Relaxed structures: MgYRh4Sb2

Films of MgYRh4Sb2 with (11-20) faces were cut to different thicknesses. Each has the bulk's composition, and bare surfaces. Indices refer to the conventional cell of the ordered crystal (R-3m). The in-plane lattice was held at the bulk's, and all atoms relaxed.

MgYRh4Sb2 (R-3m), relaxed in PBEsol:
{"group": "R-3m", "cell": {"a": 4.441, "c": 23.92}, "sites": [["Mg", "3b", 0, 0, 0.5], ["Rh", "6c", 0, 0, 0.13], ["Rh", "6c", 0, 0, 0.3954], ["Sb", "6c", 0, 0, 0.2463], ["Y", "3a", 0, 0, 0]]}

The (11-20) surface of MgYRh4Sb2 (R-3m), 4.4 Å film, relaxed in r2SCAN:
16
Lattice="8.5552 0.057 0 -2.3572 7.3273 0 0 0 15.2207" pbc="T T F"
Y -1.179 3.664 6.218
Mg 4.278 0.028 6.305
Sb 1.58 1.867 6.542
Sb 4.618 5.517 6.542
Rh 7.378 0.838 6.761
Rh 4.279 2.87 6.784
Rh 1.919 4.514 6.784
Rh -1.18 6.546 6.761
Rh 3.098 0.85 8.437
Rh 3.101 6.534 8.437
Rh -0.002 2.883 8.46
Rh 6.2 4.502 8.46
Sb 5.796 1.853 8.679
Sb 0.402 5.531 8.679
Mg 3.099 3.692 8.916
Y 0 0 9.003

The (11-20) surface of MgYRh4Sb2 (R-3m), 4.4 Å film, relaxed in PBEsol:
16
Lattice="8.3755 0.0011 0 -2.3554 7.3219 0 0 0 15.2207" pbc="T T F"
Y -1.178 3.661 6.214
Mg 4.188 0.001 6.275
Sb 1.525 1.847 6.539
Sb 4.496 5.476 6.539
Rh 7.22 0.795 6.749
Rh -1.2 6.528 6.749
Rh 4.17 2.843 6.785
Rh 1.85 4.48 6.785
Rh 3.028 0.819 8.436
Rh 2.992 6.504 8.436
Rh -0.023 2.867 8.472
Rh 6.043 4.456 8.472
Sb 5.673 1.815 8.682
Sb 0.347 5.508 8.682
Mg 3.01 3.662 8.946
Y 0 0 9.007

The (11-20) surface of MgYRh4Sb2 (R-3m), 6.7 Å film, relaxed in r2SCAN:
24
Lattice="8.5552 0.057 0 -2.3572 7.3273 0 0 0 17.4414" pbc="T T F"
Mg 4.278 0.028 6.328
Sb 1.764 1.89 6.428
Sb 4.434 5.495 6.428
Y -1.179 3.664 6.58
Rh 6.786 0.853 6.654
Rh 4.334 2.814 6.651
Rh 1.864 4.571 6.651
Rh -0.588 6.531 6.654
Y 0 0 8.721
Rh 3.025 0.959 8.721
Sb 5.607 1.84 8.721
Rh 0.653 2.828 8.721
Mg 3.099 3.692 8.721
Rh 5.545 4.556 8.721
Sb 0.591 5.544 8.721
Rh 3.173 6.425 8.721
Rh 6.786 0.853 10.787
Rh 4.334 2.814 10.791
Rh 1.864 4.571 10.791
Rh -0.588 6.531 10.787
Y -1.179 3.664 10.861
Sb 1.764 1.89 11.014
Sb 4.434 5.495 11.014
Mg 4.278 0.028 11.114

The (11-20) surface of MgYRh4Sb2 (R-3m), 6.7 Å film, relaxed in PBEsol:
24
Lattice="8.3755 0.0011 0 -2.3554 7.3219 0 0 0 17.4414" pbc="T T F"
Y -1.178 3.661 6.304
Mg 4.188 0.001 6.376
Sb 1.626 1.872 6.48
Sb 4.394 5.451 6.48
Rh 6.977 0.836 6.644
Rh -0.957 6.487 6.644
Rh 4.269 2.777 6.725
Rh 1.752 4.546 6.725
Y 0 0 8.721
Rh 2.909 0.928 8.721
Sb 5.647 1.796 8.721
Rh 0.131 2.834 8.721
Mg 3.01 3.662 8.721
Rh 5.889 4.489 8.721
Sb 0.373 5.527 8.721
Rh 3.111 6.395 8.721
Rh 4.269 2.777 10.717
Rh 1.752 4.546 10.717
Rh 6.977 0.836 10.797
Rh -0.957 6.487 10.797
Sb 1.626 1.872 10.962
Sb 4.394 5.451 10.962
Mg 4.188 0.001 11.066
Y -1.178 3.661 11.137

The (11-20) surface of MgYRh4Sb2 (R-3m), 8.9 Å film, relaxed in r2SCAN:
32
Lattice="8.5552 0.057 0 -2.3572 7.3273 0 0 0 19.6622" pbc="T T F"
Mg 4.278 0.028 6.407
Sb 1.627 1.846 6.407
Sb 4.571 5.539 6.407
Y -1.179 3.664 6.592
Rh 4.2 2.776 6.686
Rh 1.998 4.608 6.686
Rh 7.395 0.898 6.77
Rh -1.197 6.486 6.77
Sb 5.664 1.816 8.616
Sb 0.534 5.568 8.616
Rh 2.985 0.912 8.672
Rh 0.746 2.867 8.694
Rh 5.452 4.518 8.694
Rh 3.213 6.472 8.672
Mg 3.099 3.692 8.839
Y 0 0 9.052
Y -1.179 3.664 10.61
Mg 4.278 0.028 10.823
Rh 6.631 0.854 10.968
Sb 1.712 1.904 11.046
Rh 4.391 2.809 10.991
Rh 1.807 4.576 10.991
Sb 4.486 5.48 11.046
Rh -0.433 6.53 10.968
Rh -0.018 2.823 12.893
Rh 6.216 4.562 12.893
Rh 3.177 0.944 12.976
Rh 3.022 6.44 12.976
Y 0 0 13.07
Sb 5.749 1.875 13.255
Mg 3.099 3.692 13.256
Sb 0.449 5.509 13.255

The (11-20) surface of MgYRh4Sb2 (R-3m), 8.9 Å film, relaxed in PBEsol:
32
Lattice="8.3755 0.0011 0 -2.3554 7.3219 0 0 0 19.6622" pbc="T T F"
Mg 4.188 0.001 6.391
Sb 1.573 1.826 6.42
Sb 4.447 5.497 6.42
Y -1.178 3.661 6.528
Rh 7.22 0.853 6.743
Rh 4.124 2.759 6.696
Rh 1.896 4.564 6.696
Rh -1.2 6.47 6.743
Sb 5.568 1.786 8.629
Sb 0.452 5.537 8.629
Rh 2.904 0.892 8.68
Rh 0.641 2.834 8.686
Rh 5.379 4.489 8.686
Rh 3.117 6.431 8.68
Mg 3.01 3.662 8.841
Y 0 0 9.004
Y -1.178 3.661 10.658
Mg 4.188 0.001 10.821
Rh 6.557 0.828 10.976
Sb 1.629 1.876 11.033
Rh 4.294 2.771 10.983
Rh 1.726 4.552 10.983
Sb 4.391 5.447 11.033
Rh -0.537 6.495 10.976
Rh -0.022 2.81 12.92
Rh 6.042 4.513 12.92
Rh 3.074 0.904 12.966
Rh 2.946 6.42 12.966
Y 0 0 13.134
Sb 5.625 1.836 13.242
Sb 0.395 5.487 13.242
Mg 3.01 3.662 13.271

The (11-20) surface of MgYRh4Sb2 (R-3m), 11.1 Å film, relaxed in r2SCAN:
40
Lattice="8.5552 0.057 0 -2.3572 7.3273 0 0 0 21.8829" pbc="T T F"
Mg 4.278 0.028 6.395
Sb 1.645 1.851 6.449
Sb 4.553 5.534 6.449
Y -1.179 3.664 6.511
Rh 4.249 2.792 6.677
Rh 1.949 4.592 6.677
Rh 7.394 0.899 6.774
Rh -1.196 6.485 6.774
Sb 5.715 1.843 8.613
Sb 0.483 5.541 8.613
Rh 3.029 0.924 8.674
Rh 0.651 2.869 8.722
Rh 5.547 4.516 8.722
Rh 3.169 6.46 8.674
Mg 3.099 3.692 8.784
Y 0 0 9.047
Mg 4.278 0.028 10.941
Rh 6.542 0.848 10.941
Sb 1.778 1.896 10.941
Rh 4.38 2.788 10.941
Y -1.179 3.664 10.941
Rh 1.818 4.597 10.941
Sb 4.42 5.489 10.941
Rh -0.344 6.536 10.941
Y 0 0 12.836
Mg 3.099 3.692 13.098
Rh 3.029 0.924 13.209
Rh 0.651 2.869 13.161
Rh 5.547 4.516 13.161
Rh 3.169 6.46 13.209
Sb 5.715 1.843 13.27
Sb 0.483 5.541 13.27
Rh 7.394 0.899 15.109
Rh -1.196 6.485 15.109
Rh 4.249 2.792 15.206
Rh 1.949 4.592 15.206
Sb 1.645 1.851 15.434
Y -1.179 3.664 15.372
Sb 4.553 5.534 15.434
Mg 4.278 0.028 15.488

The (11-20) surface of MgYRh4Sb2 (R-3m), 11.1 Å film, relaxed in PBEsol:
40
Lattice="8.3755 0.0011 0 -2.3554 7.3219 0 0 0 21.8829" pbc="T T F"
Mg 4.188 0.001 6.38
Y -1.178 3.661 6.426
Sb 1.583 1.832 6.471
Sb 4.437 5.491 6.471
Rh 4.168 2.769 6.692
Rh 1.852 4.554 6.692
Rh 7.227 0.853 6.755
Rh -1.207 6.47 6.755
Sb 5.62 1.811 8.621
Sb 0.4 5.512 8.621
Rh 2.94 0.9 8.685
Rh 0.517 2.842 8.717
Rh 5.503 4.481 8.717
Rh 3.08 6.424 8.685
Mg 3.01 3.662 8.795
Y 0 0 9.025
Mg 4.188 0.001 10.941
Rh 6.451 0.824 10.941
Sb 1.698 1.875 10.941
Rh 4.297 2.761 10.941
Y -1.178 3.661 10.941
Rh 1.723 4.562 10.941
Sb 4.322 5.448 10.941
Rh -0.431 6.499 10.941
Y 0 0 12.858
Mg 3.01 3.662 13.088
Rh 2.94 0.9 13.197
Rh 0.517 2.842 13.166
Rh 5.503 4.481 13.166
Rh 3.08 6.424 13.197
Sb 5.62 1.811 13.262
Sb 0.4 5.512 13.262
Rh 7.227 0.853 15.127
Rh -1.207 6.47 15.127
Rh 4.168 2.769 15.191
Rh 1.852 4.554 15.191
Sb 1.583 1.832 15.412
Sb 4.437 5.491 15.412
Mg 4.188 0.001 15.503
Y -1.178 3.661 15.457
